Relaxed structures from a DFT study of interstitial Ta in ZrO2 (Pca21)

They can include metastable forms and reference structures, such as a clean host or a free molecule. Learned potentials proposed many of the starting structures, and made any amorphous part.

A periodic cell (64 O, 1 Ta and 32 Zr atoms, charge +4, net moment 1 μB), relaxed in DD-RSH-CAM:
97
Lattice="10.5722 0 0 5.2861 -10.1442 0 5.2861 0 -10.1948" pbc="T T T"
Zr 18.724 -6.178 -10.174
Zr 10.746 -3.83 -10.157
Zr 10.703 -8.926 -10.126
Zr 13.524 -1.282 -10.118
Zr 16.722 -8.923 -9.985
Ta 14.038 -8.838 -10.036
Zr 8.007 -1.557 -9.994
O 12.618 -9.903 -9.093
O 15.161 -10.134 -9.023
O 12.047 -5.162 -8.865
O 17.341 -5.14 -8.868
O 14.696 -5.01 -8.912
O 9.425 -4.925 -8.874
O 15.141 -0.12 -8.93
O 17.875 -10.107 -8.82
O 6.312 -2.574 -8.699
O 13.942 -7.477 -8.603
O 8.747 -7.378 -8.548
O 11.45 -2.72 -8.515
O 14.137 -2.421 -8.455
O 8.817 -2.358 -8.378
O 11.348 -7.863 -8.337
O 16.745 -7.795 -8.28
Zr 10.37 -6.296 -7.599
Zr 15.693 -6.243 -7.588
Zr 7.783 -3.922 -7.557
Zr 13.032 -3.86 -7.561
Zr 5.161 -1.376 -7.483
Zr 10.49 -1.282 -7.51
Zr 18.484 -8.741 -7.301
Zr 12.989 -8.73 -7.201
O 14.319 -10.076 -6.371
O 6.407 -0.06 -6.399
O 11.69 -0.07 -6.358
O 9.071 -10.118 -6.289
O 6.387 -5.218 -6.319
O 11.679 -5.221 -6.318
O 9.033 -4.982 -6.301
O 14.35 -4.972 -6.336
O 14.749 -7.506 -6.127
O 9.516 -7.521 -6.048
O 12.295 -2.771 -5.97
O 6.963 -2.741 -6.025
O 4.37 -2.367 -5.87
O 9.693 -2.316 -5.882
O 12.181 -7.795 -5.682
O 17.543 -7.835 -5.73
Zr 15.865 -8.972 -5.11
Zr 8.002 -1.243 -5.082
Zr 10.57 -9.001 -4.995
Zr 8.019 -6.252 -4.966
Zr 13.306 -6.21 -5.005
Zr 5.367 -3.899 -5.014
Zr 10.638 -3.904 -5.029
Zr 13.276 -1.27 -5.044
O 11.882 -0.202 -3.874
O 14.558 -9.999 -3.82
O 11.956 -5.259 -3.771
O 6.687 -5.202 -3.768
O 9.349 -4.978 -3.774
O 14.602 -4.942 -3.803
O 6.626 -0.197 -3.85
O 9.249 -10.017 -3.748
O 13.959 -7.341 -3.392
O 11.295 -2.829 -3.382
O 3.362 -2.279 -3.354
O 8.629 -2.265 -3.396
O 11.232 -7.978 -3.267
O 5.949 -7.918 -3.343
O 8.65 -7.359 -3.332
O 5.988 -2.821 -3.32
Zr 7.593 -9.01 -2.699
Zr 13.034 -9.009 -2.596
Zr 13.006 -3.901 -2.565
Zr 5.084 -6.276 -2.507
Zr 10.41 -6.329 -2.489
Zr 7.743 -3.833 -2.523
Zr 5.071 -1.211 -2.485
Zr 10.361 -1.179 -2.535
O 8.816 -10.109 -1.273
O 3.823 -4.885 -1.265
O 9.116 -4.9 -1.264
O 6.459 -0.175 -1.257
O 1.002 -0.013 -1.34
O 14.318 -9.996 -1.228
O 11.723 -5.252 -1.225
O 6.466 -5.204 -1.229
O 12.638 -7.787 -0.918
O 12.39 -2.881 -0.904
O 9.821 -2.296 -0.866
O 7.3 -7.851 -0.789
O 4.63 -7.246 -0.762
O 7.186 -2.843 -0.782
O 4.466 -2.258 -0.765
O 9.873 -7.414 -0.703
Zr 8.012 -6.003 -0.007
Zr 10.731 -3.893 -0.002

A periodic cell (64 O, 1 Ta and 32 Zr atoms, charge +3, net moment 2 μB), relaxed in DD-RSH-CAM:
97
Lattice="10.5722 0 0 5.2861 -10.1442 0 5.2861 0 -10.1948" pbc="T T T"
Zr 10.69 -8.941 -10.164
Zr 18.727 -6.166 -10.189
Zr 10.759 -3.846 -10.18
Zr 13.492 -1.239 -10.151
Zr 8.08 -1.467 -10.091
Zr 16.629 -8.902 -10.027
Ta 13.966 -8.777 -9.898
O 12.493 -10.01 -9.066
O 9.844 -0.013 -9.045
O 17.795 -10.1 -8.855
O 12.037 -5.172 -8.888
O 17.331 -5.167 -8.893
O 9.41 -4.886 -8.896
O 14.684 -4.908 -8.922
O 15.044 -0.027 -8.899
O 6.194 -2.676 -8.599
O 8.717 -7.317 -8.509
O 13.938 -7.335 -8.502
O 11.387 -2.76 -8.484
O 8.746 -2.29 -8.381
O 14.036 -2.315 -8.414
O 11.304 -7.876 -8.349
O 16.712 -7.824 -8.28
Zr 10.373 -6.255 -7.622
Zr 15.698 -6.221 -7.613
Zr 7.769 -3.898 -7.588
Zr 13.03 -3.857 -7.585
Zr 5.119 -1.346 -7.511
Zr 10.466 -1.27 -7.519
Zr 18.481 -8.786 -7.379
Zr 12.888 -8.821 -7.319
O 14.328 -10.027 -6.394
O 14.374 -4.925 -6.362
O 6.383 -0.101 -6.366
O 11.702 -0.091 -6.366
O 9.07 -10.079 -6.285
O 6.428 -5.221 -6.339
O 11.711 -5.228 -6.34
O 9.07 -4.947 -6.327
O 9.636 -7.441 -5.998
O 14.964 -7.364 -5.982
O 7.047 -2.776 -5.957
O 12.346 -2.8 -5.933
O 9.736 -2.278 -5.856
O 4.424 -2.323 -5.847
O 7.094 -7.889 -5.723
O 12.299 -7.851 -5.657
Zr 15.917 -8.943 -5.113
Zr 8.029 -1.208 -5.088
Zr 10.602 -8.967 -4.992
Zr 8.059 -6.245 -5
Zr 13.356 -6.221 -5.042
Zr 5.407 -3.895 -5.036
Zr 10.673 -3.906 -5.044
Zr 13.296 -1.251 -5.05
O 11.929 -0.192 -3.861
O 9.286 -10.001 -3.756
O 14.597 -9.98 -3.832
O 11.982 -5.254 -3.797
O 6.708 -5.202 -3.791
O 9.364 -4.957 -3.791
O 14.629 -4.924 -3.817
O 6.663 -0.179 -3.835
O 11.299 -2.836 -3.36
O 8.639 -2.225 -3.361
O 5.976 -7.919 -3.318
O 8.661 -7.328 -3.307
O 13.963 -7.306 -3.349
O 6 -2.823 -3.309
O 3.366 -2.252 -3.334
O 11.241 -7.974 -3.24
Zr 7.655 -9.008 -2.668
Zr 13.059 -8.982 -2.601
Zr 13.028 -3.902 -2.578
Zr 5.103 -6.271 -2.523
Zr 10.414 -6.312 -2.49
Zr 7.752 -3.826 -2.545
Zr 5.093 -1.187 -2.498
Zr 10.386 -1.171 -2.55
O 8.872 -10.077 -1.269
O 6.499 -5.206 -1.256
O 3.849 -4.871 -1.277
O 9.155 -4.856 -1.288
O 6.503 -0.183 -1.254
O 1.044 -0.038 -1.334
O 14.358 -9.957 -1.24
O 11.757 -5.239 -1.25
O 12.634 -7.789 -0.897
O 12.438 -2.882 -0.872
O 7.273 -7.846 -0.754
O 4.632 -7.233 -0.753
O 7.221 -2.856 -0.763
O 4.533 -2.247 -0.78
O 9.851 -2.238 -0.826
O 9.847 -7.328 -0.658
Zr 8.067 -5.974 -0.019
Zr 10.754 -3.873 -0.017

A periodic cell (64 O, 1 Ta and 32 Zr atoms, charge +2, net moment 1 μB), relaxed in DD-RSH-CAM:
97
Lattice="10.5722 0 0 5.2861 -10.1442 0 5.2861 0 -10.1948" pbc="T T T"
Zr 16.215 -8.982 -10.159
Zr 18.638 -6.238 -10.191
Zr 13.306 -6.091 -10.172
Zr 16.022 -3.875 -10.16
Zr 10.482 -8.877 -10.121
Zr 10.711 -3.855 -10.134
Zr 8.114 -1.359 -10.084
Zr 13.393 -1.25 -10.137
Ta 13.32 -8.802 -10.014
O 14.756 -10.008 -8.9
O 12.03 -5.159 -8.867
O 17.331 -5.209 -8.884
O 9.399 -4.971 -8.895
O 14.689 -4.93 -8.89
O 12.121 -0.122 -8.88
O 20.021 -10.054 -8.834
O 6.917 -0.05 -8.808
O 11.472 -7.805 -8.613
O 8.797 -7.441 -8.577
O 16.692 -7.864 -8.46
O 13.964 -7.401 -8.519
O 6.11 -2.775 -8.465
O 11.363 -2.795 -8.412
O 8.755 -2.327 -8.402
O 14.005 -2.269 -8.388
Zr 18.392 -8.941 -7.573
Zr 10.438 -6.287 -7.641
Zr 15.694 -6.301 -7.643
Zr 7.773 -3.916 -7.594
Zr 13.068 -3.861 -7.576
Zr 5.159 -1.226 -7.56
Zr 10.43 -1.232 -7.576
Zr 13.098 -8.917 -7.29
O 9.088 -4.966 -6.355
O 14.377 -10.109 -6.275
O 9.075 -10.039 -6.301
O 6.428 -5.259 -6.347
O 11.729 -5.234 -6.34
O 14.397 -4.965 -6.339
O 11.733 -0.172 -6.336
O 6.418 -0.112 -6.277
O 14.943 -7.479 -6.048
O 9.743 -7.392 -6.005
O 17.692 -7.903 -5.915
O 7.166 -2.856 -5.877
O 4.533 -2.277 -5.869
O 9.817 -2.292 -5.85
O 12.322 -7.831 -5.792
O 12.468 -2.868 -5.841
Zr 15.973 -8.987 -5.102
Zr 8.063 -6.28 -5.096
Zr 5.436 -3.908 -5.059
Zr 10.639 -8.94 -5.009
Zr 13.363 -6.236 -5.037
Zr 10.713 -3.906 -5.049
Zr 8.067 -1.276 -4.984
Zr 13.362 -1.244 -5.049
O 9.358 -10.033 -3.764
O 14.685 -10.013 -3.758
O 6.768 -5.222 -3.797
O 12.028 -5.248 -3.775
O 9.394 -4.962 -3.798
O 14.699 -4.957 -3.796
O 6.741 -0.155 -3.78
O 12.001 -0.196 -3.778
O 6.033 -7.878 -3.488
O 8.733 -7.369 -3.452
O 13.984 -7.344 -3.388
O 11.295 -7.931 -3.277
O 6.065 -2.806 -3.346
O 11.306 -2.839 -3.311
O 3.407 -2.28 -3.323
O 8.709 -2.241 -3.268
Zr 7.716 -8.921 -2.672
Zr 13.072 -8.962 -2.553
Zr 5.163 -6.295 -2.517
Zr 10.387 -6.298 -2.505
Zr 7.756 -3.876 -2.519
Zr 13.043 -3.891 -2.528
Zr 5.133 -1.215 -2.515
Zr 10.438 -1.196 -2.478
O 6.409 -5.12 -1.256
O 9.119 -4.912 -1.269
O 9.075 -9.974 -1.203
O 14.366 -10.001 -1.218
O 11.707 -5.264 -1.224
O 3.783 -4.911 -1.249
O 6.497 -0.207 -1.246
O 6.52 -10.085 -1.13
O 7.014 -7.598 -1.118
O 4.431 -7.302 -0.876
O 12.441 -7.881 -0.834
O 12.427 -2.852 -0.826
O 4.549 -2.252 -0.783
O 9.629 -7.456 -0.745
O 7.21 -2.852 -0.747
O 9.862 -2.211 -0.74

A periodic cell (64 O, 1 Ta and 32 Zr atoms, charge +1), relaxed in DD-RSH-CAM:
97
Lattice="10.5722 0 0 5.2861 -10.1442 0 5.2861 0 -10.1948" pbc="T T T"
Zr 16.117 -8.998 -10.156
Zr 18.618 -6.259 -10.191
Zr 13.303 -6.088 -10.193
Zr 16.016 -3.873 -10.167
Zr 10.552 -8.885 -10.134
Zr 10.704 -3.863 -10.125
Zr 8.118 -1.376 -10.083
Zr 13.386 -1.224 -10.149
Ta 13.299 -8.812 -10.037
O 14.694 -10.034 -8.856
O 12.022 -5.174 -8.872
O 17.309 -5.223 -8.884
O 9.389 -4.97 -8.897
O 14.67 -4.914 -8.898
O 12.074 -0.152 -8.881
O 19.987 -10.029 -8.848
O 6.851 -0.09 -8.839
O 11.472 -7.826 -8.569
O 16.66 -7.888 -8.456
O 8.761 -7.405 -8.525
O 13.99 -7.383 -8.543
O 6.093 -2.793 -8.451
O 11.346 -2.819 -8.39
O 8.746 -2.344 -8.392
O 13.989 -2.252 -8.385
Zr 15.683 -6.301 -7.652
Zr 18.371 -8.956 -7.603
Zr 10.434 -6.287 -7.638
Zr 7.761 -3.929 -7.592
Zr 13.067 -3.861 -7.582
Zr 5.145 -1.211 -7.586
Zr 10.426 -1.233 -7.568
Zr 13.087 -8.968 -7.355
O 9.094 -4.96 -6.357
O 14.394 -10.097 -6.267
O 9.086 -10.026 -6.313
O 6.431 -5.255 -6.347
O 11.738 -5.231 -6.344
O 14.396 -4.957 -6.343
O 11.746 -0.177 -6.335
O 6.431 -0.13 -6.291
O 9.784 -7.366 -5.973
O 14.997 -7.438 -6.016
O 17.721 -7.91 -5.921
O 7.189 -2.864 -5.86
O 4.549 -2.267 -5.869
O 12.369 -7.852 -5.805
O 12.483 -2.863 -5.836
O 9.832 -2.284 -5.834
Zr 15.994 -8.981 -5.099
Zr 8.066 -6.279 -5.1
Zr 5.441 -3.905 -5.054
Zr 10.669 -8.937 -5.022
Zr 13.378 -6.255 -5.044
Zr 10.73 -3.906 -5.048
Zr 8.081 -1.263 -4.984
Zr 13.378 -1.228 -5.047
O 9.385 -10.024 -3.768
O 14.705 -10.01 -3.761
O 6.783 -5.214 -3.798
O 12.045 -5.242 -3.787
O 14.717 -4.964 -3.79
O 9.404 -4.947 -3.801
O 12.024 -0.184 -3.776
O 6.758 -0.146 -3.778
O 6.039 -7.876 -3.486
O 8.731 -7.348 -3.458
O 13.984 -7.342 -3.371
O 11.302 -7.92 -3.294
O 6.067 -2.8 -3.341
O 11.314 -2.84 -3.304
O 3.413 -2.279 -3.322
O 8.713 -2.228 -3.26
Zr 7.738 -8.896 -2.625
Zr 13.068 -8.952 -2.529
Zr 5.168 -6.32 -2.486
Zr 10.377 -6.299 -2.514
Zr 7.754 -3.861 -2.524
Zr 13.056 -3.9 -2.532
Zr 5.137 -1.202 -2.506
Zr 10.456 -1.182 -2.484
O 6.405 -5.1 -1.26
O 9.118 -4.889 -1.272
O 6.559 -10.109 -1.157
O 9.122 -10.019 -1.187
O 14.384 -10.004 -1.234
O 11.699 -5.265 -1.231
O 3.776 -4.924 -1.245
O 6.5 -0.203 -1.246
O 6.923 -7.566 -1.113
O 4.388 -7.315 -0.858
O 12.393 -7.884 -0.825
O 9.576 -7.441 -0.833
O 12.434 -2.873 -0.817
O 4.551 -2.271 -0.78
O 7.216 -2.843 -0.735
O 9.876 -2.196 -0.73

A periodic cell (64 O, 1 Ta and 32 Zr atoms, charge +3), relaxed in DD-RSH-CAM:
97
Lattice="10.5722 0 0 5.2861 -10.1442 0 5.2861 0 -10.1948" pbc="T T T"
Zr 18.69 -6.215 -10.177
Zr 16.049 -3.863 -10.188
Zr 10.75 -3.818 -10.158
Zr 13.477 -1.2 -10.163
Zr 16.334 -8.965 -10.139
Zr 10.722 -8.889 -10.103
Ta 13.648 -8.853 -10.084
Zr 8.015 -1.514 -9.865
O 9.638 -0.066 -9.08
O 20.154 -10.052 -8.87
O 12.406 -10.009 -8.867
O 12.061 -5.177 -8.885
O 17.316 -5.156 -8.868
O 14.703 -4.981 -8.889
O 9.408 -4.902 -8.893
O 12.277 -0.076 -8.865
O 13.897 -7.54 -8.608
O 6.289 -2.561 -8.626
O 8.688 -7.298 -8.458
O 16.654 -7.87 -8.395
O 11.41 -2.786 -8.439
O 14.089 -2.315 -8.429
O 11.317 -7.84 -8.336
O 8.816 -2.368 -8.269
Zr 15.732 -6.268 -7.619
Zr 10.398 -6.24 -7.606
Zr 7.787 -3.946 -7.552
Zr 13.069 -3.863 -7.586
Zr 10.492 -1.224 -7.587
Zr 18.417 -8.874 -7.53
Zr 5.131 -1.227 -7.536
Zr 13.022 -8.749 -7.159
O 14.36 -10.061 -6.363
O 9.068 -10.042 -6.326
O 6.428 -5.244 -6.334
O 11.743 -5.221 -6.321
O 9.087 -4.926 -6.311
O 14.414 -4.938 -6.33
O 6.413 -0.054 -6.323
O 11.728 -0.128 -6.343
O 14.832 -7.482 -6.11
O 9.704 -7.369 -5.938
O 7.122 -2.82 -5.897
O 12.444 -2.845 -5.883
O 4.509 -2.273 -5.882
O 17.647 -7.876 -5.846
O 9.831 -2.236 -5.801
O 12.3 -7.807 -5.614
Zr 15.94 -8.968 -5.13
Zr 13.342 -1.247 -5.073
Zr 10.608 -8.925 -4.98
Zr 8.073 -6.263 -5.042
Zr 13.37 -6.167 -4.992
Zr 5.43 -3.878 -5.029
Zr 10.707 -3.876 -5.027
Zr 8.071 -1.234 -5.035
O 9.296 -10.03 -3.819
O 14.636 -9.973 -3.812
O 6.747 -5.198 -3.787
O 12.02 -5.228 -3.757
O 9.387 -4.944 -3.777
O 14.683 -4.928 -3.789
O 6.698 -0.158 -3.803
O 11.938 -0.204 -3.839
O 6.008 -7.895 -3.419
O 8.719 -7.349 -3.399
O 13.994 -7.299 -3.334
O 6.044 -2.8 -3.309
O 11.327 -2.83 -3.304
O 3.413 -2.259 -3.344
O 8.705 -2.198 -3.296
O 11.267 -7.956 -3.206
Zr 7.696 -8.968 -2.774
Zr 13.083 -8.971 -2.558
Zr 5.144 -6.274 -2.489
Zr 10.422 -6.288 -2.482
Zr 13.068 -3.869 -2.528
Zr 7.762 -3.821 -2.538
Zr 5.114 -1.173 -2.494
Zr 10.43 -1.167 -2.513
O 9.187 -9.774 -1.39
O 6.488 -5.143 -1.252
O 3.845 -4.897 -1.259
O 9.163 -4.816 -1.264
O 14.479 -9.949 -1.247
O 11.742 -5.262 -1.213
O 6.587 -0.224 -1.248
O 1.357 0.001 -1.163
O 7.177 -7.683 -0.974
O 12.571 -7.866 -0.825
O 12.466 -2.909 -0.818
O 9.903 -2.192 -0.783
O 9.746 -7.324 -0.672
O 4.589 -7.246 -0.734
O 7.231 -2.834 -0.743
O 4.492 -2.196 -0.745
Zr 8.075 -6 -0.041

A periodic cell (64 O, 1 Ta and 32 Zr atoms, charge +5), relaxed in DD-RSH-CAM:
97
Lattice="10.5722 0 0 5.2861 -10.1442 0 5.2861 0 -10.1948" pbc="T T T"
Zr 18.732 -6.138 -10.109
Zr 10.394 -8.887 -10.01
Ta 14.196 -8.883 -10.016
Zr 17.215 -8.88 -10.017
Zr 13.245 -6.046 -9.995
Zr 15.941 -3.875 -9.982
Zr 10.651 -3.755 -10.015
Zr 7.957 -1.571 -10.014
Zr 13.44 -1.489 -9.901
O 15.346 -10.087 -9.132
O 12.715 -9.934 -9.04
O 19.061 -7.956 -9.011
O 15.122 -0.375 -8.957
O 14.907 -5.261 -8.87
O 9.589 -5.182 -8.804
O 17.535 -5.025 -8.776
O 6.444 -2.497 -8.772
O 9.082 -2.581 -8.666
O 11.725 -2.559 -8.741
O 13.872 -7.572 -8.617
O 12.161 -5.086 -8.632
O 14.384 -2.78 -8.643
O 12.503 -0.153 -8.618
O 11.231 -7.791 -8.47
O 16.686 -7.774 -8.387
Zr 10.651 -1.26 -7.491
Zr 15.776 -6.351 -7.357
Zr 10.571 -6.275 -7.35
Zr 7.893 -3.801 -7.44
Zr 5.211 -1.409 -7.412
Zr 13.119 -3.768 -7.343
Zr 12.898 -8.787 -7.21
Zr 18.302 -8.765 -7.19
O 11.387 -9.999 -6.471
O 16.686 -9.941 -6.335
O 14.255 -5.096 -6.252
O 12.11 -2.375 -6.262
O 8.813 -0.024 -6.271
O 9.312 -7.583 -6.237
O 14.606 -7.613 -6.157
O 6.333 -5.012 -6.225
O 8.993 -5.038 -6.189
O 6.814 -2.498 -6.213
O 3.569 -0.032 -6.187
O 11.645 -4.96 -6.141
O 14.723 -2.569 -6.087
O 9.518 -2.492 -6.149
O 11.941 -7.496 -5.992
O 17.264 -7.544 -5.878
Zr 7.982 -1.352 -4.95
Zr 10.392 -8.91 -4.921
Zr 15.689 -8.852 -4.884
Zr 7.976 -6.278 -4.869
Zr 13.241 -6.288 -4.925
Zr 5.316 -3.811 -4.909
Zr 10.468 -3.819 -4.904
Zr 13.251 -1.348 -4.89
O 6.705 -0.056 -3.976
O 11.94 -0.122 -3.849
O 9.524 -5.154 -3.665
O 14.736 -5.061 -3.73
O 11.659 -2.66 -3.682
O 4.04 -0.034 -3.664
O 8.828 -7.652 -3.61
O 14.161 -7.6 -3.641
O 12.122 -5.235 -3.557
O 6.825 -5.114 -3.605
O 6.352 -2.598 -3.612
O 9.004 -2.593 -3.625
O 3.701 -2.543 -3.568
O 9.317 -0.048 -3.602
O 11.429 -7.798 -3.509
O 6.133 -7.749 -3.376
Zr 7.617 -8.995 -2.621
Zr 13.023 -9.004 -2.644
Zr 13.13 -3.851 -2.468
Zr 10.573 -1.363 -2.468
Zr 5.226 -6.21 -2.406
Zr 7.902 -3.811 -2.361
Zr 5.214 -1.297 -2.447
Zr 10.676 -6.356 -2.318
O 11.392 -9.976 -1.462
O 5.939 -9.973 -1.368
O 12.512 -7.464 -1.217
O 3.821 -4.855 -1.178
O 12.158 -2.531 -1.186
O 3.3 -0.059 -1.214
O 11.737 -5.063 -1.076
O 9.093 -5.045 -1.148
O 6.944 -2.563 -1.066
O 6.451 -5.113 -1.048
O 9.575 -2.45 -1.02
O 4.32 -2.378 -0.95
O 4.56 -7.259 -0.874
O 13.766 -9.816 -0.817
O 7.442 -7.822 -0.804
O 10.064 -7.686 -0.701

A periodic cell (64 O and 32 Zr atoms), relaxed in DD-RSH-CAM:
96
Lattice="10.5722 0 0 5.2861 -10.1442 0 5.2861 0 -10.1948" pbc="T T T"
Zr 10.721 -8.942 -10.185
Zr 16.011 -8.939 -10.184
Zr 13.367 -6.265 -10.184
Zr 18.654 -6.262 -10.185
Zr 10.723 -3.871 -10.188
Zr 16.011 -3.87 -10.185
Zr 8.083 -1.189 -10.184
Zr 13.367 -1.191 -10.187
O 14.685 -9.991 -8.918
O 19.969 -9.989 -8.918
O 12.044 -5.211 -8.92
O 17.329 -5.213 -8.919
O 9.401 -4.917 -8.915
O 14.687 -4.917 -8.916
O 6.755 -0.142 -8.917
O 12.041 -0.144 -8.922
O 11.31 -7.901 -8.435
O 16.593 -7.901 -8.431
O 8.668 -7.304 -8.437
O 13.952 -7.302 -8.434
O 6.021 -2.832 -8.429
O 11.308 -2.833 -8.43
O 8.666 -2.227 -8.427
O 13.953 -2.226 -8.429
Zr 13.054 -8.943 -7.637
Zr 18.336 -8.943 -7.64
Zr 10.411 -6.26 -7.638
Zr 15.695 -6.262 -7.637
Zr 7.764 -3.87 -7.635
Zr 13.053 -3.868 -7.637
Zr 5.124 -1.188 -7.638
Zr 10.413 -1.19 -7.638
O 9.1 -9.985 -6.371
O 14.383 -9.986 -6.373
O 6.448 -5.214 -6.371
O 11.737 -5.215 -6.371
O 9.095 -4.916 -6.37
O 14.38 -4.917 -6.369
O 6.458 -0.147 -6.369
O 11.74 -0.147 -6.368
O 7.183 -7.904 -5.886
O 12.467 -7.905 -5.884
O 9.829 -7.297 -5.886
O 15.116 -7.297 -5.883
O 7.179 -2.835 -5.879
O 12.469 -2.835 -5.877
O 4.541 -2.225 -5.879
O 9.828 -2.226 -5.881
Zr 10.723 -8.945 -5.089
Zr 16.013 -8.946 -5.094
Zr 8.082 -6.263 -5.09
Zr 13.371 -6.262 -5.087
Zr 5.437 -3.872 -5.087
Zr 10.725 -3.87 -5.086
Zr 8.083 -1.188 -5.093
Zr 13.37 -1.188 -5.091
O 9.395 -9.993 -3.823
O 14.683 -9.991 -3.824
O 6.755 -5.215 -3.824
O 12.041 -5.214 -3.822
O 9.397 -4.92 -3.82
O 14.684 -4.921 -3.821
O 6.75 -0.142 -3.823
O 12.037 -0.144 -3.823
O 6.018 -7.906 -3.336
O 11.303 -7.904 -3.336
O 8.661 -7.304 -3.338
O 13.946 -7.3 -3.332
O 6.009 -2.838 -3.328
O 11.296 -2.838 -3.325
O 3.37 -2.226 -3.331
O 8.654 -2.227 -3.333
Zr 7.759 -8.943 -2.542
Zr 13.046 -8.943 -2.54
Zr 5.12 -6.265 -2.542
Zr 10.405 -6.262 -2.54
Zr 7.762 -3.872 -2.542
Zr 13.047 -3.87 -2.539
Zr 5.118 -1.191 -2.538
Zr 10.402 -1.191 -2.54
O 9.086 -9.991 -1.274
O 14.371 -9.994 -1.275
O 6.44 -5.21 -1.275
O 11.729 -5.212 -1.272
O 3.799 -4.916 -1.271
O 9.082 -4.921 -1.272
O 1.155 -0.141 -1.274
O 6.441 -0.138 -1.273
O 7.179 -7.902 -0.787
O 12.466 -7.901 -0.787
O 4.54 -7.302 -0.786
O 9.824 -7.304 -0.788
O 1.897 -2.83 -0.781
O 7.184 -2.832 -0.783
O 4.539 -2.226 -0.781
O 9.825 -2.229 -0.782

A periodic cell (64 O, 1 Ta and 32 Zr atoms, charge +5), relaxed in HSE06:
97
Lattice="10.5722 0 0 5.2861 -10.1442 0 5.2861 0 -10.1948" pbc="T T T"
Zr 18.65 -6.344 -10.153
Zr 10.748 -3.848 -10.168
Zr 13.433 -6.277 -10.148
Zr 13.431 -1.201 -10.149
O 6.896 -0.098 -8.961
O 20.264 -10.13 -8.933
O 14.745 -10.001 -8.883
O 17.357 -5.286 -8.862
O 12.056 -5.202 -8.861
O 9.402 -5.01 -8.897
O 14.68 -4.856 -8.926
O 12.047 -0.154 -8.902
O 16.376 -7.744 -8.615
O 6.157 -2.909 -8.608
O 8.715 -2.37 -8.594
O 11.327 -2.832 -8.48
O 14.072 -2.251 -8.458
O 11.167 -7.887 -8.417
O 13.851 -7.226 -8.385
O 8.475 -7.626 -8.329
Zr 13.062 -8.945 -7.588
Zr 15.619 -6.122 -7.623
Zr 10.569 -6.002 -7.593
Zr 7.793 -3.927 -7.646
Zr 13.056 -3.785 -7.632
Zr 10.221 -1.338 -7.572
Ta 9.672 -8.848 -7.496
Zr 5.28 -1.55 -7.542
Zr 17.381 -8.912 -7.4
O 11.106 -9.863 -6.552
O 19.061 -9.992 -6.535
O 9.097 -5.037 -6.37
O 8.525 -0.218 -6.435
O 6.439 -5.122 -6.309
O 11.77 -5.113 -6.277
O 14.365 -4.875 -6.319
O 16.315 -10.08 -6.248
O 6.875 -2.574 -6.21
O 9.843 -7.457 -6.082
O 12.276 -2.623 -6.071
O 15.054 -7.362 -6.003
O 9.581 -2.487 -5.975
O 4.381 -2.273 -5.899
O 12.44 -7.843 -5.811
O 7.024 -7.788 -5.7
Zr 13.431 -6.28 -5.059
Zr 8.086 -6.232 -5.034
Zr 5.415 -3.856 -5.034
Zr 10.75 -3.811 -4.987
Zr 8.016 -1.427 -4.916
Zr 13.268 -1.336 -4.906
Zr 10.793 -8.708 -4.672
Zr 15.864 -8.687 -4.666
O 9.459 -10.09 -3.858
O 6.8 -0.043 -3.864
O 14.693 -10.137 -3.754
O 6.827 -5.185 -3.759
O 12.117 -5.173 -3.759
O 9.459 -4.99 -3.8
O 14.769 -4.985 -3.756
O 12.101 0 -3.838
O 9.074 -7.515 -3.598
O 6.381 -2.658 -3.573
O 11.659 -2.629 -3.555
O 14.314 -7.526 -3.502
O 8.989 -2.455 -3.403
O 3.65 -2.39 -3.417
O 11.659 -7.76 -3.174
O 6.288 -7.794 -3.119
Zr 7.955 -8.953 -2.557
Zr 5.248 -1.234 -2.57
Zr 13.221 -9.008 -2.469
Zr 10.499 -6.219 -2.473
Zr 7.88 -3.896 -2.469
Zr 13.195 -3.909 -2.492
Zr 10.534 -1.257 -2.51
Zr 5.211 -6.223 -2.401
O 9.262 -10.017 -1.298
O 9.218 -4.942 -1.264
O 1.366 -0.208 -1.342
O 6.618 -0.216 -1.313
O 14.565 -10.011 -1.216
O 11.874 -5.289 -1.219
O 6.561 -5.217 -1.2
O 3.884 -4.967 -1.213
O 9.822 -7.362 -0.882
O 12.475 -2.818 -0.904
O 4.585 -2.29 -0.908
O 9.852 -2.288 -0.853
O 7.223 -2.818 -0.809
O 7.295 -7.951 -0.737
O 12.549 -7.994 -0.739
O 4.57 -7.35 -0.748
Zr 5.626 -9.02 -0.155
Zr 10.752 -9.025 -0.082
Zr 10.793 -3.913 -0.053
Zr 2.865 -1.191 -0.016
